Orthorhombic Ba2SrTi2O7 from first principles

This crystal was modelled from Sr3Ti2O7 (I4/mmm) by replacing 66.7% of the Sr by Ba in an ordered pattern.

Method
We optimised the atoms and lattice with plane-wave HSE06 in VASP, keeping the symmetry. For comparison we relaxed it with r2SCAN (VASP) and the machine-learned potential SevenNet-0.

Computing times, on virtual CPUs of a shared Intel Xeon server
Method | k-points | One run
HSE06 (VASP) | 2×2×2 | 24 min on 16 CPUs
r2SCAN (VASP) | 4×4×4 | 3.2 min on 12 CPUs
G0W0@r2SCAN (VASP) | 2×2×2 | 41 min on 16 CPUs
SevenNet-0 | n/a | under 1 s on 1 CPU
One run is the wall time to compute the 24-atom cell from scratch, at fixed geometry with those k-points, plus any analysis of its bands, orbitals and charges, which differs between methods. Semilocal runs correct the energies, forces and stresses of HSE06 (VASP) for a coarse k-mesh, and a single run's time leaves them out.

The HSE06 k-mesh is coarse, which can put its gap about 0.1 eV off.

Structure
data_Ba2SrTi2O7
_symmetry_space_group_name_H-M 'Cmmm'
_symmetry_Int_Tables_number 65
_cell_length_a 5.605
_cell_length_b 20.911
_cell_length_c 5.604
_cell_angle_alpha 90
_cell_angle_beta 90
_cell_angle_gamma 90
loop_
_atom_site_label
_atom_site_fract_x
_atom_site_fract_y
_atom_site_fract_z
O1 0 0.5 0
O2 0 0 0.5
O3 0 0.3089 0
O4 0 0.1878 0.5
O5 0.2487 0.0969 0.2476
Ti1 0 0.4023 0
Ti2 0 0.0969 0.5
Ba1 0 0 0
Ba2 0 0.5 0.5
Sr1 0 0.1813 0
Ba3 0 0.3137 0.5

Ti has 6 O at 1.90 to 2.04 Å.

Properties
Property | HSE06 | r2SCAN | SevenNet-0
Band gap (eV) | 3.40 | 2.30 | n/a
Formation energy (eV/atom) | −3.213 | −3.390 | −3.078
Volume per atom (Å³) | 13.68 | 13.83 | 14.23
Harmonic-mean electron mass (m_e) | n/a | 0.674 | n/a

In HSE06 the gap is direct in this ordered cell; the valence edge is mainly O p; the conduction edge is mainly Ti d.

Stability
At 0 K, SevenNet-0 finds it unstable, with imaginary vibration at the zone centre (down to 166i cm⁻¹). Its HSE06 energy of mixing from Sr3Ti2O7 and Ba3Ti2O7 in the I4/mmm structure is +9 meV/atom.